Relaxed structures: CaSnO3

In CaSnO3, one Sn atom in 8 was replaced by Si, Fe or Nb. All runs used one cell of 40 atoms, in which the atoms and the lattice relaxed.

Si substituting for Sn in CaSnO3 (R-3), 1 in 8, relaxed in r2SCAN:
{"group": "R3", "cell": {"a": 10.865, "c": 15.282}, "sites": [["Ca", "3a", 0, 0, 0.1376], ["Ca", "3a", 0, 0, 0.861], ["Ca", "9b", 0.1641, 0.8302, 0.4698], ["Ca", "9b", 0.1677, 0.3421, 0.1979], ["O", "9b", 0.0054, 0.8667, 0.7368], ["O", "9b", 0.0064, 0.8105, 0.0756], ["O", "9b", 0.0071, 0.3154, 0.0763], ["O", "9b", 0.0221, 0.1515, 0.5988], ["O", "9b", 0.027, 0.676, 0.5888], ["O", "9b", 0.1446, 0.4639, 0.5887], ["O", "9b", 0.1571, 0.0151, 0.2574], ["O", "9b", 0.1769, 0.1478, 0.4095], ["Si", "3a", 0, 0, 0.6593], ["Sn", "3a", 0, 0, 0.3446], ["Sn", "9b", 0.0013, 0.4998, 0.6547], ["Sn", "9b", 0.0112, 0.5069, 0.345]]}

Si substituting for Sn in CaSnO3 (R-3), 1 in 8, relaxed in PBEsol:
{"group": "R3", "cell": {"a": 10.869, "c": 15.213}, "sites": [["Ca", "3a", 0, 0, 0.1375], ["Ca", "3a", 0, 0, 0.8613], ["Ca", "9b", 0.1642, 0.8301, 0.4696], ["Ca", "9b", 0.1678, 0.3422, 0.1981], ["O", "9b", 0.0047, 0.8667, 0.7373], ["O", "9b", 0.0069, 0.8111, 0.0763], ["O", "9b", 0.0077, 0.3161, 0.0771], ["O", "9b", 0.022, 0.1518, 0.5981], ["O", "9b", 0.0269, 0.6765, 0.588], ["O", "9b", 0.1454, 0.4642, 0.5879], ["O", "9b", 0.1567, 0.0144, 0.2567], ["O", "9b", 0.1774, 0.1485, 0.4102], ["Si", "3a", 0, 0, 0.6593], ["Sn", "3a", 0, 0, 0.3451], ["Sn", "9b", 0.0013, 0.4998, 0.6543], ["Sn", "9b", 0.0111, 0.5068, 0.3453]]}

Si substituting for Sn in CaSnO3 (R-3), 1 in 8, relaxed in r2SCAN+rVV10:
{"group": "R3", "cell": {"a": 10.844, "c": 15.2}, "sites": [["Ca", "3a", 0, 0, 0.1374], ["Ca", "3a", 0, 0, 0.861], ["Ca", "9b", 0.0002, 0.5029, 0.1366], ["Ca", "9b", 0.1677, 0.3421, 0.1981], ["O", "9b", 0.0044, 0.8661, 0.7366], ["O", "9b", 0.0067, 0.8105, 0.0761], ["O", "9b", 0.0068, 0.3153, 0.0767], ["O", "9b", 0.023, 0.152, 0.598], ["O", "9b", 0.027, 0.6757, 0.5886], ["O", "9b", 0.145, 0.4641, 0.5886], ["O", "9b", 0.157, 0.0149, 0.2571], ["O", "9b", 0.177, 0.1475, 0.4098], ["Si", "3a", 0, 0, 0.6588], ["Sn", "3a", 0, 0, 0.3448], ["Sn", "9b", 0.0013, 0.4996, 0.6545], ["Sn", "9b", 0.0112, 0.5073, 0.3453]]}

Si substituting for Sn in CaSnO3 (R-3), 1 in 8, relaxed in HSE06:
{"group": "R3", "cell": {"a": 10.846, "c": 15.312}, "sites": [["Ca", "3a", 0, 0, 0.1375], ["Ca", "3a", 0, 0, 0.8611], ["Ca", "9b", 0.1646, 0.8299, 0.4693], ["Ca", "9b", 0.1679, 0.3421, 0.1979], ["O", "9b", 0.006, 0.8103, 0.0748], ["O", "9b", 0.0068, 0.8674, 0.7369], ["O", "9b", 0.0074, 0.3155, 0.0758], ["O", "9b", 0.0211, 0.1513, 0.5998], ["O", "9b", 0.0272, 0.6764, 0.5892], ["O", "9b", 0.1443, 0.464, 0.5891], ["O", "9b", 0.1574, 0.0155, 0.2579], ["O", "9b", 0.1766, 0.1482, 0.4089], ["Si", "3a", 0, 0, 0.6601], ["Sn", "3a", 0, 0, 0.3444], ["Sn", "9b", 0.0013, 0.5001, 0.6549], ["Sn", "9b", 0.0111, 0.5065, 0.3446]]}

Fe substituting for Sn in CaSnO3 (R-3), 1 in 8, spin-polarized, relaxed in r2SCAN:
{"group": "R3", "cell": {"a": 10.94, "c": 15.263}, "sites": [["Ca", "3a", 0, 0, 0.1379], ["Ca", "3a", 0, 0, 0.8594], ["Ca", "9b", 0, 0.5013, 0.1371], ["Ca", "9b", 0.1684, 0.3389, 0.1972], ["Fe", "3a", 0, 0, 0.6558], ["O", "9b", 0.008, 0.3153, 0.0762], ["O", "9b", 0.009, 0.8135, 0.0761], ["O", "9b", 0.0126, 0.8628, 0.7404], ["O", "9b", 0.0273, 0.6753, 0.5897], ["O", "9b", 0.0281, 0.1657, 0.5936], ["O", "9b", 0.147, 0.468, 0.5896], ["O", "9b", 0.1567, 0.0153, 0.2576], ["O", "9b", 0.1768, 0.1481, 0.4095], ["Sn", "3a", 0, 0, 0.3454], ["Sn", "9b", 0.0005, 0.4992, 0.6545], ["Sn", "9b", 0.0047, 0.5037, 0.3455]]}

Fe substituting for Sn in CaSnO3 (R-3), 1 in 8, spin-polarized, relaxed in PBEsol:
{"group": "R3", "cell": {"a": 10.938, "c": 15.186}, "sites": [["Ca", "3a", 0, 0, 0.1378], ["Ca", "3a", 0, 0, 0.859], ["Ca", "9b", 0.1652, 0.8314, 0.4703], ["Ca", "9b", 0.1684, 0.3396, 0.1975], ["Fe", "3a", 0, 0, 0.6551], ["O", "9b", 0.0084, 0.3163, 0.0769], ["O", "9b", 0.0096, 0.8141, 0.0771], ["O", "9b", 0.0115, 0.8631, 0.7406], ["O", "9b", 0.027, 0.6757, 0.5888], ["O", "9b", 0.028, 0.1645, 0.5932], ["O", "9b", 0.1478, 0.468, 0.5889], ["O", "9b", 0.1562, 0.0145, 0.2569], ["O", "9b", 0.1773, 0.1488, 0.4104], ["Sn", "3a", 0, 0, 0.3459], ["Sn", "9b", 0.0006, 0.4991, 0.6541], ["Sn", "9b", 0.005, 0.504, 0.3461]]}

Fe substituting for Sn in CaSnO3 (R-3), 1 in 8, spin-polarized, relaxed in r2SCAN+rVV10:
{"group": "R3", "cell": {"a": 10.918, "c": 15.184}, "sites": [["Ca", "3a", 0, 0, 0.1378], ["Ca", "3a", 0, 0, 0.8595], ["Ca", "9b", 0.0003, 0.5014, 0.1371], ["Ca", "9b", 0.1684, 0.3391, 0.1974], ["Fe", "3a", 0, 0, 0.6555], ["O", "9b", 0.008, 0.3154, 0.0765], ["O", "9b", 0.0091, 0.8135, 0.0766], ["O", "9b", 0.0122, 0.8626, 0.7405], ["O", "9b", 0.0274, 0.6752, 0.5894], ["O", "9b", 0.0285, 0.1657, 0.5932], ["O", "9b", 0.1472, 0.468, 0.5894], ["O", "9b", 0.1566, 0.0151, 0.2573], ["O", "9b", 0.1769, 0.1481, 0.4098], ["Sn", "3a", 0, 0, 0.3456], ["Sn", "9b", 0.0005, 0.4991, 0.6543], ["Sn", "9b", 0.0047, 0.5038, 0.3458]]}

Fe substituting for Sn in CaSnO3 (R-3), 1 in 8, spin-polarized, relaxed in HSE06:
{"group": "R3", "cell": {"a": 10.926, "c": 15.295}, "sites": [["Ca", "3a", 0, 0, 0.1378], ["Ca", "3a", 0, 0, 0.8598], ["Ca", "9b", 0.1658, 0.8323, 0.4704], ["Ca", "9b", 0.1685, 0.3386, 0.1972], ["Fe", "3a", 0, 0, 0.6565], ["O", "9b", 0.0082, 0.3152, 0.0757], ["O", "9b", 0.0086, 0.8134, 0.0755], ["O", "9b", 0.0137, 0.8628, 0.7403], ["O", "9b", 0.0276, 0.6753, 0.5901], ["O", "9b", 0.0279, 0.1669, 0.5941], ["O", "9b", 0.1469, 0.4686, 0.5901], ["O", "9b", 0.157, 0.0157, 0.2581], ["O", "9b", 0.1766, 0.1482, 0.4089], ["Sn", "3a", 0, 0, 0.3451], ["Sn", "9b", 0.0004, 0.4993, 0.6548], ["Sn", "9b", 0.0041, 0.503, 0.3451]]}

Nb substituting for Sn in CaSnO3 (R-3), 1 in 8, spin-polarized, relaxed in r2SCAN:
{"group": "R3", "cell": {"a": 11.031, "c": 15.225}, "sites": [["Ca", "3a", 0, 0, 0.1387], ["Ca", "3a", 0, 0, 0.8601], ["Ca", "9b", 0.1661, 0.8307, 0.4702], ["Ca", "9b", 0.1671, 0.3364, 0.1964], ["Nb", "3a", 0, 0, 0.6539], ["O", "9b", 0.0101, 0.3167, 0.076], ["O", "9b", 0.0121, 0.8174, 0.0766], ["O", "9b", 0.021, 0.8629, 0.7415], ["O", "9b", 0.0272, 0.6751, 0.5903], ["O", "9b", 0.0322, 0.1756, 0.5914], ["O", "9b", 0.149, 0.4727, 0.5901], ["O", "9b", 0.1562, 0.0157, 0.2579], ["O", "9b", 0.1766, 0.1492, 0.4097], ["Sn", "3a", 0, 0, 0.3465], ["Sn", "9b", 0.1664, 0.3341, 0.9875], ["Sn", "9b", 0.1679, 0.831, 0.6794]]}

Nb substituting for Sn in CaSnO3 (R-3), 1 in 8, spin-polarized, relaxed in r2SCAN+rVV10:
{"group": "R3", "cell": {"a": 11.01, "c": 15.14}, "sites": [["Ca", "3a", 0, 0, 0.1387], ["Ca", "3a", 0, 0, 0.8602], ["Ca", "9b", 0.1662, 0.8306, 0.4701], ["Ca", "9b", 0.1671, 0.3364, 0.1965], ["Nb", "3a", 0, 0, 0.6534], ["O", "9b", 0.0102, 0.3168, 0.0763], ["O", "9b", 0.0123, 0.8175, 0.0769], ["O", "9b", 0.021, 0.8631, 0.7418], ["O", "9b", 0.0274, 0.6753, 0.59], ["O", "9b", 0.0322, 0.1757, 0.591], ["O", "9b", 0.1491, 0.4728, 0.5898], ["O", "9b", 0.156, 0.0156, 0.2576], ["O", "9b", 0.1767, 0.1493, 0.41], ["Sn", "3a", 0, 0, 0.3469], ["Sn", "9b", 0.1664, 0.3341, 0.9872], ["Sn", "9b", 0.1679, 0.831, 0.6798]]}

Nb substituting for Sn in CaSnO3 (R-3), 1 in 8, spin-polarized, relaxed in HSE06:
{"group": "R3", "cell": {"a": 11.004, "c": 15.264}, "sites": [["Ca", "3a", 0, 0, 0.1385], ["Ca", "3a", 0, 0, 0.86], ["Ca", "9b", 0.1662, 0.8311, 0.4703], ["Ca", "9b", 0.1671, 0.3364, 0.1963], ["Nb", "3a", 0, 0, 0.655], ["O", "9b", 0.0098, 0.3162, 0.0755], ["O", "9b", 0.0114, 0.817, 0.0759], ["O", "9b", 0.0211, 0.8623, 0.7413], ["O", "9b", 0.0272, 0.675, 0.5908], ["O", "9b", 0.0319, 0.1759, 0.592], ["O", "9b", 0.149, 0.473, 0.5907], ["O", "9b", 0.1565, 0.0161, 0.2583], ["O", "9b", 0.1763, 0.149, 0.4091], ["Sn", "3a", 0, 0, 0.346], ["Sn", "9b", 0.1664, 0.3339, 0.9878], ["Sn", "9b", 0.1678, 0.8313, 0.6789]]}
